Relaxed structures from a DFT study of interstitial C in Al2O3 (R-3c)

They can include metastable forms and reference structures, such as a clean host or a free molecule. Learned potentials proposed many of the starting structures, and made any amorphous part.

A periodic cell (Al32CO48, charge +4), relaxed in HSE06:
81
Lattice="-4.7595 -8.2436 0 -9.5189 0 0 -4.7595 -2.7479 -8.6638" pbc="T T T"
Al -9.489 -8.259 -8.434
Al -14.265 -8.191 -8.434
Al -7.176 -4.118 -8.434
O -13.349 -9.587 -7.636
O -8.598 -9.641 -7.562
O -11.156 -8.353 -7.635
O -15.913 -8.343 -7.572
O -8.797 -6.754 -7.572
O -13.514 -6.728 -7.562
O -6.219 -5.469 -7.572
O -8.818 -4.199 -7.561
O -6.426 -2.626 -7.637
O -10.971 -5.492 -7.523
O -13.558 -4.217 -7.521
O -11.16 -2.615 -7.522
Al -11.855 -6.913 -6.766
Al -7.137 -6.856 -6.757
Al -11.896 -4.109 -6.84
Al -9.487 -2.67 -6.766
Al -4.829 -2.741 -6.766
Al -11.896 -9.604 -6.504
Al -16.64 -9.555 -6.238
Al -14.328 -5.494 -6.238
Al -9.481 -5.521 -6.238
O -12.581 -5.493 -5.474
O -10.359 -4.01 -5.475
O -12.752 -2.826 -5.475
O -14.996 -9.732 -5.418
O -10.357 -9.704 -5.361
O -12.579 -8.224 -5.361
O -7.864 -8.117 -5.418
O -15.203 -6.857 -5.418
O -10.456 -6.857 -5.418
O -7.863 -5.599 -5.418
O -5.478 -3.983 -5.418
O -7.993 -2.644 -5.362
Al -14.327 -8.219 -4.599
Al -9.481 -8.192 -4.598
Al -7.122 -4.158 -4.599
Al -11.896 -4.109 -4.332
Al -7.137 -6.856 -4.079
Al -11.855 -6.797 -4.07
Al -4.728 -2.799 -4.07
Al -9.587 -2.727 -4.069
Al -7.137 -1.36 -3.995
O -10.972 -8.219 -3.315
O -6.219 -8.243 -3.264
O -13.514 -6.983 -3.274
O -8.796 -6.957 -3.263
O -6.395 -5.367 -3.264
O -8.597 -4.071 -3.274
O -6.401 -2.853 -3.314
O -8.798 -1.251 -3.313
O -4.059 -1.269 -3.274
O -11.156 -5.357 -3.2
O -3.83 -4.124 -3.2
O -11.184 -2.841 -3.2
Al -9.489 -5.453 -2.402
Al -4.746 -5.521 -2.402
Al -2.416 -1.351 -2.402
Al -14.294 -8.281 -1.998
Al -9.552 -8.19 -1.999
Al -7.084 -4.099 -1.999
Al -11.897 -4.109 -1.778
O -12.542 -8.488 -1.086
O -7.916 -8.358 -1.12
O -10.252 -6.756 -1.087
O -5.448 -6.782 -1.121
O -12.806 -5.535 -1.051
O -8.046 -5.431 -1.12
O -10.207 -4.184 -1.052
O -5.491 -4.212 -1.086
O -3.158 -2.608 -1.052
O -7.782 -2.478 -1.086
O -10.428 -1.362 -1.086
C -7.137 -1.361 -1.086
O -5.847 -1.361 -1.086
Al -7.137 -6.857 -0.394
Al -11.843 -6.867 -0.173
Al -4.792 -2.775 -0.174
Al -9.534 -2.684 -0.173

A periodic cell (Al32CO48, charge +3, net moment 1 μB), relaxed in HSE06:
81
Lattice="-4.7595 -8.2436 0 -9.5189 0 0 -4.7595 -2.7479 -8.6638" pbc="T T T"
Al -9.505 -8.255 -8.418
Al -14.26 -8.207 -8.418
Al -7.165 -4.106 -8.418
Al -11.897 -4.108 -7.915
O -13.355 -9.604 -7.599
O -8.599 -9.635 -7.559
O -15.916 -8.337 -7.566
O -11.167 -8.34 -7.598
O -8.79 -6.754 -7.566
O -13.519 -6.731 -7.56
O -6.224 -5.475 -7.566
O -8.811 -4.2 -7.56
O -6.408 -2.622 -7.598
O -10.948 -5.511 -7.519
O -13.587 -4.227 -7.518
O -11.155 -2.584 -7.518
Al -11.871 -6.885 -6.704
Al -7.137 -6.857 -6.737
Al -9.504 -2.698 -6.704
Al -4.795 -2.742 -6.703
Al -11.897 -9.604 -6.453
Al -16.666 -9.583 -6.211
Al -14.29 -5.501 -6.211
Al -9.494 -5.484 -6.211
O -15.011 -9.729 -5.411
O -7.871 -8.113 -5.406
O -15.203 -6.864 -5.405
O -10.445 -6.846 -5.411
O -12.617 -5.613 -5.397
O -7.858 -5.595 -5.405
O -10.235 -3.982 -5.397
O -5.474 -3.998 -5.411
O -12.837 -2.733 -5.397
O -10.366 -9.69 -5.324
O -12.589 -8.24 -5.324
O -7.975 -2.644 -5.324
Al -14.337 -8.233 -4.578
Al -9.49 -8.177 -4.578
Al -7.104 -4.159 -4.578
Al -11.896 -4.109 -4.524
Al -7.137 -6.856 -4.071
Al -11.885 -6.775 -4.055
Al -9.592 -2.765 -4.055
Al -4.693 -2.784 -4.055
Al -7.137 -1.361 -3.897
O -10.964 -8.181 -3.303
O -6.37 -2.88 -3.302
O -8.836 -1.263 -3.302
O -6.23 -8.238 -3.242
O -13.528 -7.002 -3.23
O -8.787 -6.95 -3.242
O -6.394 -5.379 -3.242
O -11.145 -5.338 -3.224
O -8.573 -4.074 -3.229
O -3.818 -4.144 -3.224
O -11.205 -2.842 -3.224
O -4.069 -1.246 -3.229
Al -9.495 -5.454 -2.394
Al -4.743 -5.515 -2.394
Al -2.412 -1.357 -2.394
Al -14.296 -8.267 -1.97
Al -9.54 -8.195 -1.971
Al -7.095 -4.107 -1.97
Al -11.896 -4.109 -1.885
C -7.137 -1.361 -1.454
O -7.904 -8.353 -1.09
O -5.459 -6.774 -1.09
O -10.252 -6.749 -1.078
O -12.809 -5.513 -1.06
O -8.049 -5.445 -1.089
O -10.223 -4.198 -1.06
O -5.485 -4.215 -1.078
O -3.138 -2.616 -1.061
O -10.433 -1.365 -1.078
O -12.582 -8.491 -1.018
O -7.76 -2.511 -1.019
O -5.828 -1.325 -1.02
Al -7.137 -6.857 -0.341
Al -11.851 -6.811 -0.183
Al -4.741 -2.798 -0.183
Al -9.58 -2.718 -0.182

A periodic cell (Al32CO48, charge +2), relaxed in HSE06:
81
Lattice="-4.7595 -8.2436 0 -9.5189 0 0 -4.7595 -2.7479 -8.6638" pbc="T T T"
Al -14.265 -8.212 -8.415
Al -9.507 -8.249 -8.415
Al -7.158 -4.108 -8.415
Al -11.896 -4.108 -8.053
O -13.351 -9.598 -7.583
O -8.598 -9.629 -7.564
O -15.92 -8.336 -7.573
O -11.163 -8.347 -7.582
O -8.787 -6.752 -7.574
O -13.525 -6.734 -7.564
O -6.223 -5.48 -7.574
O -8.807 -4.204 -7.564
O -6.416 -2.622 -7.583
O -10.951 -5.501 -7.516
O -13.575 -4.23 -7.515
O -11.164 -2.592 -7.516
Al -11.875 -6.882 -6.713
Al -7.137 -6.857 -6.741
Al -9.505 -2.703 -6.713
Al -4.791 -2.741 -6.713
Al -11.897 -9.604 -6.359
Al -16.667 -9.592 -6.227
Al -14.282 -5.497 -6.227
Al -9.501 -5.479 -6.227
O -15.021 -9.723 -5.428
O -7.867 -8.115 -5.411
O -15.202 -6.859 -5.411
O -10.436 -6.84 -5.428
O -12.619 -5.604 -5.397
O -7.862 -5.597 -5.411
O -10.242 -3.988 -5.397
O -5.473 -4.008 -5.428
O -12.828 -2.735 -5.397
O -10.315 -9.705 -5.347
O -12.601 -8.187 -5.346
O -8.013 -2.68 -5.347
Al -14.332 -8.234 -4.594
Al -9.492 -8.181 -4.594
Al -7.106 -4.155 -4.594
Al -11.897 -4.109 -4.537
Al -7.137 -6.856 -4.072
Al -11.889 -6.775 -4.086
Al -9.59 -2.769 -4.086
Al -4.691 -2.781 -4.086
Al -7.137 -1.36 -3.505
O -10.917 -8.127 -3.334
O -6.347 -2.947 -3.334
O -8.907 -1.25 -3.334
O -6.241 -8.229 -3.241
O -13.522 -7.004 -3.222
O -8.773 -6.945 -3.241
O -6.396 -5.394 -3.241
O -11.146 -5.34 -3.232
O -8.575 -4.068 -3.221
O -3.82 -4.143 -3.232
O -11.204 -2.841 -3.232
O -4.074 -1.251 -3.222
Al -9.497 -5.459 -2.397
Al -4.747 -5.512 -2.397
Al -2.408 -1.356 -2.397
Al -14.298 -8.259 -1.954
Al -9.531 -8.197 -1.955
Al -7.101 -4.113 -1.955
Al -11.897 -4.108 -1.895
C -7.137 -1.363 -1.578
O -7.896 -8.349 -1.078
O -5.466 -6.769 -1.078
O -10.253 -6.746 -1.077
O -12.809 -5.511 -1.067
O -8.05 -5.453 -1.078
O -10.225 -4.199 -1.067
O -5.483 -4.216 -1.077
O -3.137 -2.617 -1.067
O -10.436 -1.366 -1.077
O -12.606 -8.484 -0.972
O -7.755 -2.536 -0.972
O -5.809 -1.308 -0.972
Al -7.137 -6.856 -0.287
Al -11.862 -6.831 -0.192
Al -4.754 -2.777 -0.192
Al -9.556 -2.717 -0.192

A periodic cell (Al32CO48, charge +1, net moment 1 μB), relaxed in HSE06:
81
Lattice="-4.7595 -8.2436 0 -9.5189 0 0 -4.7595 -2.7479 -8.6638" pbc="T T T"
Al -14.271 -8.267 -8.373
Al -9.512 -8.253 -8.413
Al -7.165 -4.131 -8.43
Al -11.849 -4.015 -8.347
O -13.532 -4.257 -7.658
O -8.588 -9.626 -7.598
O -11.153 -8.361 -7.574
O -15.944 -8.349 -7.58
O -13.543 -6.741 -7.616
O -8.804 -6.748 -7.568
O -11.015 -5.486 -7.629
O -6.227 -5.486 -7.588
O -8.813 -4.233 -7.572
O -6.414 -2.653 -7.585
O -11.142 -2.594 -7.556
O -13.346 -9.628 -7.55
Al -11.888 -6.865 -6.755
Al -4.758 -2.75 -6.763
Al -7.146 -6.859 -6.742
Al -9.493 -2.74 -6.716
Al -16.674 -9.584 -6.266
Al -14.256 -5.489 -6.274
Al -11.895 -9.599 -6.243
Al -9.511 -5.468 -6.23
O -12.61 -8.081 -5.452
O -5.465 -4.006 -5.461
O -12.833 -2.741 -5.461
O -10.247 -9.727 -5.422
O -15.016 -9.628 -5.447
O -7.875 -8.116 -5.416
O -15.202 -6.836 -5.447
O -10.429 -6.84 -5.416
O -12.609 -5.58 -5.443
O -7.857 -5.59 -5.404
O -10.243 -3.96 -5.395
O -8.074 -2.724 -5.385
Al -9.521 -8.24 -4.578
Al -14.248 -8.119 -4.595
Al -11.906 -4.095 -4.586
Al -7.093 -4.1 -4.631
Al -7.141 -6.876 -4.09
Al -11.874 -6.835 -4.114
Al -4.747 -2.751 -4.109
Al -9.682 -2.471 -4.131
O -13.523 -9.275 -3.326
O -10.972 -8.231 -3.266
O -13.507 -6.916 -3.274
O -6.296 -5.447 -3.265
O -3.836 -4.122 -3.262
O -6.406 -2.907 -3.285
O -11.326 -2.782 -3.322
O -6.225 -8.221 -3.247
O -8.79 -7.03 -3.234
O -11.147 -5.36 -3.247
O -4.071 -1.27 -3.239
O -8.413 -4.474 -3.138
C -8.898 -3.289 -2.657
Al -7.139 -1.366 -2.507
Al -4.672 -5.512 -2.417
Al -2.416 -1.345 -2.406
Al -9.581 -5.655 -2.326
Al -9.539 -8.312 -1.926
Al -14.283 -8.234 -1.939
Al -6.986 -4.381 -1.924
Al -11.906 -4.101 -1.945
O -8.126 -2.886 -1.503
O -12.623 -8.422 -1.075
O -7.893 -8.386 -1.067
O -10.258 -6.835 -1.062
O -5.475 -6.772 -1.073
O -12.81 -5.501 -1.091
O -5.451 -4.26 -1.061
O -3.127 -2.643 -1.07
O -10.452 -1.395 -1.114
O -5.769 -1.447 -1.094
O -8.053 -5.577 -1.018
O -10.305 -4.321 -1.027
Al -11.911 -6.861 -0.247
Al -7.124 -6.917 -0.209
Al -9.614 -2.786 -0.23
Al -4.765 -2.764 -0.223

A periodic cell (Al32CO48), relaxed in HSE06:
81
Lattice="-4.7595 -8.2436 0 -9.5189 0 0 -4.7595 -2.7479 -8.6638" pbc="T T T"
Al -14.264 -8.258 -8.405
Al -9.498 -8.22 -8.427
Al -11.89 -4.126 -8.393
Al -7.108 -4.131 -8.37
O -6.385 -2.567 -7.654
O -13.351 -9.62 -7.558
O -8.573 -9.587 -7.583
O -15.913 -8.368 -7.566
O -11.137 -8.358 -7.578
O -13.474 -6.797 -7.58
O -8.774 -6.749 -7.565
O -6.177 -5.576 -7.62
O -10.945 -5.497 -7.565
O -13.55 -4.227 -7.566
O -11.169 -2.637 -7.562
O -8.761 -4.223 -7.529
Al -4.733 -2.669 -6.806
Al -11.809 -6.91 -6.719
Al -7.127 -6.878 -6.728
Al -9.534 -2.741 -6.704
Al -14.132 -5.688 -6.275
Al -16.658 -9.615 -6.236
Al -11.907 -9.64 -6.232
Al -9.518 -5.502 -6.225
O -6.22 -3.905 -5.839
O -10.241 -9.764 -5.408
O -15.054 -9.718 -5.378
O -12.613 -8.158 -5.394
O -7.87 -8.149 -5.398
O -15.204 -6.939 -5.422
O -10.393 -6.919 -5.405
O -12.49 -5.686 -5.416
O -10.265 -4.015 -5.386
O -12.829 -2.771 -5.421
O -7.918 -5.639 -5.348
O -8.192 -2.671 -5.346
C -5.183 -4.259 -5.138
Al -9.504 -8.275 -4.557
Al -14.271 -8.254 -4.547
Al -11.907 -4.148 -4.547
Al -7.374 -4.071 -4.469
Al -11.866 -6.886 -4.077
Al -7.141 -6.871 -4.082
Al -9.594 -2.697 -4.058
Al -4.747 -2.755 -3.947
O -6.406 -5.343 -3.273
O -10.965 -8.256 -3.226
O -6.218 -8.227 -3.217
O -13.538 -6.968 -3.25
O -8.781 -6.991 -3.217
O -11.147 -5.398 -3.226
O -8.658 -4.09 -3.189
O -11.183 -2.843 -3.21
O -6.468 -2.838 -3.202
O -4.024 -1.261 -3.21
O -8.811 -1.239 -3.209
O -3.751 -4.115 -3.128
Al -9.521 -5.512 -2.379
Al -4.737 -5.488 -2.398
Al -7.155 -1.351 -2.369
Al -2.373 -1.358 -2.356
Al -14.278 -8.226 -1.911
Al -9.509 -8.244 -1.9
Al -11.876 -4.119 -1.876
Al -7.126 -4.1 -1.872
O -7.865 -8.355 -1.064
O -12.623 -8.345 -1.064
O -10.233 -6.765 -1.059
O -5.475 -6.728 -1.098
O -8.042 -5.497 -1.079
O -10.224 -4.25 -1.06
O -5.47 -4.217 -1.069
O -10.431 -1.362 -1.06
O -5.675 -1.369 -1.052
O -12.802 -5.499 -1.049
O -7.867 -2.627 -1.042
O -3.091 -2.621 -1.038
Al -11.879 -6.866 -0.223
Al -7.124 -6.865 -0.243
Al -9.522 -2.745 -0.232
Al -4.736 -2.731 -0.206

A periodic cell (Al32CO48, charge -1, net moment 1 μB), relaxed in HSE06:
81
Lattice="-4.7595 -8.2436 0 -9.5189 0 0 -4.7595 -2.7479 -8.6638" pbc="T T T"
Al -14.279 -8.215 -8.421
Al -9.537 -8.202 -8.431
Al -7.163 -4.109 -8.437
Al -11.944 -4.032 -8.217
O -8.616 -9.567 -7.673
O -13.717 -4.214 -7.703
O -11.065 -2.487 -7.692
O -13.354 -9.585 -7.581
O -15.935 -8.268 -7.591
O -11.179 -8.331 -7.579
O -13.555 -6.737 -7.567
O -8.812 -6.719 -7.576
O -6.256 -5.482 -7.593
O -8.802 -4.209 -7.574
O -6.445 -2.609 -7.597
O -10.997 -5.472 -7.532
Al -4.809 -2.665 -6.78
Al -11.912 -6.878 -6.693
Al -7.156 -6.8 -6.734
Al -9.509 -2.72 -6.719
Al -11.916 -9.609 -6.253
Al -16.614 -9.455 -6.311
Al -14.279 -5.484 -6.253
Al -9.512 -5.487 -6.228
O -12.269 -3.688 -6.106
O -14.963 -9.708 -5.427
O -10.289 -9.692 -5.429
O -12.63 -8.184 -5.389
O -7.882 -8.035 -5.433
O -15.205 -6.862 -5.409
O -10.441 -6.877 -5.396
O -7.851 -5.576 -5.408
O -5.5 -4.018 -5.421
O -8.036 -2.734 -5.408
C -12.78 -2.607 -5.427
O -12.687 -5.794 -5.309
O -10.109 -4.043 -5.316
Al -9.512 -8.255 -4.572
Al -14.28 -8.243 -4.56
Al -7.128 -4.1 -4.56
Al -11.858 -4.26 -4.502
Al -11.914 -6.936 -4.06
Al -7.142 -6.852 -4.099
Al -9.509 -2.752 -4.077
Al -4.719 -2.784 -4.079
O -6.232 -8.246 -3.266
O -10.979 -8.259 -3.218
O -13.562 -7.02 -3.205
O -8.787 -6.969 -3.247
O -11.166 -5.425 -3.223
O -6.407 -5.383 -3.239
O -3.837 -4.178 -3.2
O -8.573 -4.116 -3.219
O -11.157 -2.887 -3.216
O -6.388 -2.86 -3.232
O -8.792 -1.274 -3.219
O -4.044 -1.24 -3.235
Al -9.508 -5.492 -2.399
Al -4.77 -5.519 -2.39
Al -2.391 -1.375 -2.428
Al -7.138 -1.39 -2.329
Al -14.287 -8.253 -1.918
Al -9.531 -8.237 -1.916
Al -11.915 -4.108 -1.903
Al -7.141 -4.108 -1.914
O -12.64 -8.353 -1.063
O -7.883 -8.339 -1.081
O -5.514 -6.753 -1.093
O -10.242 -6.718 -1.107
O -12.827 -5.479 -1.083
O -8.063 -5.481 -1.072
O -10.252 -4.22 -1.08
O -5.499 -4.223 -1.061
O -7.872 -2.643 -1.072
O -3.139 -2.624 -1.081
O -10.488 -1.369 -1.115
O -5.687 -1.359 -1.062
Al -11.901 -6.849 -0.277
Al -9.532 -2.726 -0.265
Al -7.155 -6.854 -0.236
Al -4.796 -2.714 -0.22

A periodic cell (Al32CO48, charge -2), relaxed in HSE06:
81
Lattice="-4.7595 -8.2436 0 -9.5189 0 0 -4.7595 -2.7479 -8.6638" pbc="T T T"
Al -14.279 -8.208 -8.412
Al -9.534 -8.193 -8.43
Al -7.155 -4.11 -8.434
Al -11.994 -4.027 -8.088
O -13.825 -4.179 -7.776
O -8.615 -9.543 -7.691
O -11.041 -2.481 -7.687
O -13.352 -9.58 -7.578
O -15.923 -8.285 -7.575
O -11.18 -8.323 -7.579
O -13.551 -6.719 -7.561
O -8.804 -6.721 -7.574
O -10.976 -5.508 -7.554
O -6.277 -5.503 -7.607
O -8.798 -4.208 -7.572
O -6.452 -2.599 -7.59
Al -4.78 -2.636 -6.766
Al -11.913 -6.878 -6.674
Al -7.149 -6.823 -6.731
Al -9.5 -2.72 -6.711
Al -16.593 -9.515 -6.251
Al -14.258 -5.448 -6.253
O -12.259 -3.89 -6.259
Al -11.914 -9.608 -6.249
Al -9.512 -5.483 -6.231
C -12.803 -2.698 -5.513
O -14.924 -9.691 -5.41
O -10.316 -9.669 -5.414
O -12.623 -8.185 -5.384
O -7.88 -8.056 -5.424
O -15.206 -6.854 -5.409
O -10.435 -6.867 -5.391
O -7.865 -5.589 -5.399
O -5.551 -4.052 -5.411
O -8.029 -2.731 -5.403
O -12.708 -5.826 -5.266
O -10.09 -4.012 -5.319
Al -9.518 -8.259 -4.57
Al -14.267 -8.22 -4.554
Al -11.859 -4.167 -4.573
Al -7.141 -4.106 -4.551
Al -7.139 -6.856 -4.098
Al -4.71 -2.809 -4.146
Al -9.498 -2.733 -4.065
Al -11.904 -6.908 -4.036
O -6.227 -8.242 -3.266
O -4.035 -1.249 -3.267
O -10.977 -8.245 -3.205
O -13.56 -7.019 -3.187
O -8.786 -6.971 -3.243
O -11.157 -5.393 -3.237
O -6.416 -5.39 -3.225
O -3.845 -4.167 -3.193
O -8.573 -4.116 -3.217
O -11.126 -2.876 -3.187
O -6.389 -2.861 -3.232
O -8.779 -1.263 -3.205
Al -9.513 -5.489 -2.399
Al -4.768 -5.509 -2.391
Al -2.394 -1.377 -2.44
Al -7.126 -1.39 -2.298
Al -14.279 -8.25 -1.901
Al -9.529 -8.236 -1.916
Al -11.916 -4.103 -1.93
Al -7.139 -4.102 -1.912
O -7.885 -8.332 -1.081
O -10.243 -6.714 -1.105
O -5.517 -6.748 -1.091
O -12.82 -5.47 -1.091
O -8.064 -5.477 -1.068
O -10.255 -4.228 -1.077
O -5.498 -4.226 -1.061
O -7.879 -2.649 -1.068
O -3.143 -2.62 -1.088
O -10.509 -1.363 -1.134
O -5.667 -1.358 -1.078
O -12.632 -8.348 -1.048
Al -11.903 -6.841 -0.256
Al -9.552 -2.724 -0.282
Al -7.153 -6.85 -0.23
Al -4.798 -2.708 -0.229

A periodic cell (Al32CO48, charge +4), relaxed in DD-RSH-CAM:
81
Lattice="-4.7595 -8.2436 0 -9.5189 0 0 -4.7595 -2.7479 -8.6638" pbc="T T T"
Al -9.487 -8.262 -8.436
Al -14.262 -8.189 -8.435
Al -7.178 -4.118 -8.435
O -13.352 -9.588 -7.633
O -8.598 -9.642 -7.561
O -11.153 -8.352 -7.633
O -15.916 -8.347 -7.573
O -8.798 -6.75 -7.573
O -13.513 -6.727 -7.562
O -6.216 -5.471 -7.572
O -8.817 -4.197 -7.561
O -6.424 -2.627 -7.633
O -10.966 -5.486 -7.501
O -13.554 -4.226 -7.501
O -11.169 -2.611 -7.502
Al -11.85 -6.91 -6.767
Al -7.137 -6.857 -6.753
Al -11.895 -4.107 -6.825
Al -9.494 -2.668 -6.767
Al -4.825 -2.749 -6.767
Al -11.897 -9.602 -6.514
Al -16.64 -9.557 -6.235
Al -14.324 -5.491 -6.235
Al -9.483 -5.52 -6.236
O -12.575 -5.491 -5.47
O -10.364 -4.009 -5.471
O -12.752 -2.83 -5.47
O -14.996 -9.731 -5.418
O -10.36 -9.708 -5.366
O -12.578 -8.226 -5.365
O -7.866 -8.118 -5.418
O -15.201 -6.856 -5.419
O -10.455 -6.856 -5.418
O -7.864 -5.598 -5.418
O -5.479 -3.983 -5.418
O -7.993 -2.64 -5.366
Al -14.326 -8.22 -4.6
Al -9.485 -8.193 -4.601
Al -7.121 -4.156 -4.601
Al -11.897 -4.107 -4.321
Al -7.136 -6.857 -4.083
Al -11.849 -6.804 -4.069
Al -4.734 -2.801 -4.069
Al -9.585 -2.72 -4.069
Al -7.138 -1.36 -4.012
O -10.965 -8.227 -3.335
O -6.216 -8.242 -3.263
O -13.513 -6.982 -3.276
O -8.796 -6.961 -3.264
O -6.398 -5.365 -3.264
O -8.599 -4.071 -3.275
O -6.409 -2.855 -3.336
O -4.061 -1.27 -3.274
O -8.796 -1.242 -3.335
O -11.155 -5.359 -3.203
O -3.832 -4.126 -3.202
O -11.182 -2.839 -3.203
Al -9.488 -5.451 -2.401
Al -4.745 -5.524 -2.4
Al -2.42 -1.352 -2.401
Al -14.298 -8.28 -2.007
Al -9.551 -8.186 -2.007
Al -7.082 -4.101 -2.008
Al -11.896 -4.108 -1.779
O -12.533 -8.503 -1.086
O -7.911 -8.356 -1.127
O -10.254 -6.759 -1.086
O -5.454 -6.779 -1.127
O -8.047 -5.436 -1.127
O -5.493 -4.209 -1.086
O -7.774 -2.464 -1.086
O -10.424 -1.36 -1.086
C -7.137 -1.361 -1.086
O -5.864 -1.361 -1.087
O -12.807 -5.527 -1.046
O -10.211 -4.189 -1.045
O -3.152 -2.611 -1.045
Al -7.138 -6.857 -0.393
Al -11.842 -6.863 -0.166
Al -4.791 -2.779 -0.165
Al -9.539 -2.683 -0.165

A periodic cell (Al32CO48, charge +3, net moment 1 μB), relaxed in DD-RSH-CAM:
81
Lattice="-4.7595 -8.2436 0 -9.5189 0 0 -4.7595 -2.7479 -8.6638" pbc="T T T"
Al -9.505 -8.257 -8.419
Al -14.257 -8.206 -8.418
Al -7.165 -4.103 -8.419
Al -11.896 -4.107 -7.906
O -13.352 -9.603 -7.596
O -8.599 -9.633 -7.556
O -15.918 -8.34 -7.567
O -11.167 -8.344 -7.595
O -8.791 -6.751 -7.567
O -13.519 -6.731 -7.556
O -6.221 -5.476 -7.567
O -8.81 -4.202 -7.557
O -6.41 -2.619 -7.594
O -10.946 -5.502 -7.509
O -13.579 -4.234 -7.509
O -11.164 -2.587 -7.509
Al -11.864 -6.882 -6.705
Al -7.137 -6.857 -6.737
Al -4.793 -2.751 -6.705
Al -9.51 -2.696 -6.705
Al -11.898 -9.602 -6.454
Al -16.669 -9.584 -6.208
Al -14.287 -5.501 -6.208
Al -9.494 -5.481 -6.207
O -15.014 -9.73 -5.414
O -7.873 -8.111 -5.407
O -15.202 -6.864 -5.406
O -10.444 -6.843 -5.413
O -12.614 -5.619 -5.392
O -7.856 -5.595 -5.405
O -10.233 -3.977 -5.391
O -5.473 -3.999 -5.413
O -12.843 -2.733 -5.391
O -10.367 -9.692 -5.328
O -12.59 -8.239 -5.325
O -7.975 -2.642 -5.327
Al -14.339 -8.237 -4.582
Al -9.493 -8.177 -4.58
Al -7.103 -4.157 -4.581
Al -11.898 -4.109 -4.516
Al -7.136 -6.857 -4.072
Al -11.883 -6.777 -4.054
Al -9.591 -2.762 -4.055
Al -4.694 -2.785 -4.055
Al -7.136 -1.361 -3.917
O -10.963 -8.188 -3.323
O -6.376 -2.878 -3.323
O -8.831 -1.257 -3.323
O -6.227 -8.239 -3.243
O -13.529 -7.003 -3.23
O -8.789 -6.952 -3.245
O -6.395 -5.376 -3.244
O -11.149 -5.337 -3.221
O -8.574 -4.076 -3.229
O -3.817 -4.141 -3.221
O -11.204 -2.844 -3.222
O -4.067 -1.246 -3.229
Al -9.496 -5.453 -2.393
Al -4.742 -5.516 -2.393
Al -2.413 -1.358 -2.392
Al -14.299 -8.269 -1.976
Al -9.54 -8.192 -1.978
Al -7.093 -4.108 -1.977
Al -11.896 -4.108 -1.882
C -7.137 -1.361 -1.439
O -7.901 -8.352 -1.094
O -10.253 -6.75 -1.078
O -5.462 -6.77 -1.093
O -12.811 -5.512 -1.056
O -8.05 -5.449 -1.094
O -10.223 -4.201 -1.056
O -5.486 -4.215 -1.079
O -3.137 -2.615 -1.055
O -10.431 -1.366 -1.078
O -12.58 -8.5 -1.016
O -7.752 -2.506 -1.017
O -5.837 -1.322 -1.018
Al -7.137 -6.858 -0.345
Al -11.848 -6.805 -0.177
Al -4.739 -2.803 -0.178
Al -9.585 -2.718 -0.177

A periodic cell (Al32CO48, charge +2), relaxed in DD-RSH-CAM:
81
Lattice="-4.7595 -8.2436 0 -9.5189 0 0 -4.7595 -2.7479 -8.6638" pbc="T T T"
Al -9.507 -8.253 -8.414
Al -14.261 -8.21 -8.414
Al -7.162 -4.105 -8.414
Al -11.897 -4.108 -8.048
O -13.347 -9.597 -7.583
O -8.594 -9.63 -7.564
O -15.922 -8.34 -7.575
O -11.165 -8.35 -7.582
O -13.525 -6.73 -7.564
O -8.789 -6.748 -7.575
O -6.218 -5.479 -7.575
O -8.81 -4.206 -7.563
O -6.418 -2.619 -7.583
O -10.949 -5.493 -7.508
O -13.57 -4.235 -7.507
O -11.171 -2.594 -7.508
Al -11.87 -6.88 -6.711
Al -7.137 -6.856 -6.74
Al -9.508 -2.7 -6.712
Al -4.791 -2.744 -6.711
Al -11.897 -9.604 -6.355
Al -16.672 -9.593 -6.223
Al -14.279 -5.502 -6.223
Al -9.499 -5.475 -6.223
O -15.027 -9.725 -5.432
O -10.308 -9.706 -5.358
O -12.603 -8.181 -5.357
O -7.869 -8.111 -5.41
O -15.205 -6.864 -5.409
O -10.434 -6.834 -5.432
O -12.615 -5.607 -5.391
O -7.856 -5.597 -5.41
O -10.24 -3.984 -5.391
O -5.469 -4.014 -5.433
O -12.833 -2.737 -5.391
O -8.018 -2.685 -5.357
Al -14.327 -8.24 -4.599
Al -9.499 -8.182 -4.599
Al -7.104 -4.148 -4.599
Al -11.896 -4.109 -4.531
Al -7.137 -6.856 -4.069
Al -11.89 -6.781 -4.093
Al -9.585 -2.766 -4.093
Al -4.695 -2.777 -4.094
Al -7.137 -1.361 -3.486
O -10.917 -8.135 -3.352
O -6.354 -2.943 -3.352
O -8.9 -1.245 -3.351
O -6.236 -8.232 -3.243
O -13.525 -7.004 -3.219
O -8.778 -6.947 -3.242
O -6.396 -5.388 -3.243
O -11.152 -5.343 -3.231
O -8.573 -4.07 -3.219
O -3.82 -4.136 -3.232
O -11.198 -2.844 -3.231
O -4.072 -1.248 -3.22
Al -9.498 -5.455 -2.397
Al -4.743 -5.512 -2.397
Al -2.41 -1.358 -2.397
Al -14.302 -8.258 -1.961
Al -9.529 -8.195 -1.961
Al -7.101 -4.116 -1.961
Al -11.897 -4.109 -1.896
C -7.137 -1.362 -1.561
O -7.89 -8.35 -1.083
O -5.469 -6.764 -1.083
O -10.251 -6.748 -1.078
O -12.812 -5.51 -1.061
O -8.052 -5.458 -1.083
O -10.226 -4.202 -1.062
O -5.485 -4.217 -1.077
O -3.134 -2.617 -1.062
O -10.435 -1.365 -1.077
O -12.598 -8.498 -0.967
O -7.746 -2.523 -0.968
O -5.826 -1.309 -0.967
Al -7.137 -6.857 -0.288
Al -11.858 -6.827 -0.186
Al -4.751 -2.782 -0.186
Al -9.561 -2.717 -0.186
